Relaxed structures: WGeSi

In WGeSi, every W atom was replaced by Mo or Ta. Each began in the structure of WGeSi, and the atoms and the lattice relaxed within its symmetry.

TaGeSi (Cm), relaxed in LDA (VASP):
{"group": "Cm", "cell": {"a": 12.45, "b": 4.658, "c": 4.736, "beta": 102.02}, "sites": [["Ge", "2a", 0.0573, 0.5, 0.7772], ["Ge", "2a", 0.3894, 0.5, 0.4495], ["Ge", "2a", 0.4423, 0, 0.2184], ["Si", "2a", 0.1134, 0, 0.5514], ["Si", "2a", 0.2197, 0, 0.1097], ["Si", "2a", 0.2786, 0.5, 0.8909], ["Ta", "2a", 0.0013, 0, 0.0014], ["Ta", "2a", 0.1678, 0.5, 0.3343], ["Ta", "2a", 0.3302, 0, 0.6672]]}

TaGeSi (Cm), held on the lattice of WGeSi, relaxed in LDA (VASP):
{"group": "Cm", "cell": {"a": 12.158, "b": 4.586, "c": 4.591, "beta": 100.96}, "sites": [["Ge", "2a", 0.0574, 0.5, 0.7764], ["Ge", "2a", 0.3895, 0.5, 0.4487], ["Ge", "2a", 0.4421, 0, 0.2192], ["Si", "2a", 0.1131, 0, 0.5528], ["Si", "2a", 0.2199, 0, 0.1089], ["Si", "2a", 0.2784, 0.5, 0.892], ["Ta", "2a", 0.0013, 0, 0.0009], ["Ta", "2a", 0.1678, 0.5, 0.3339], ["Ta", "2a", 0.3305, 0, 0.6672]]}
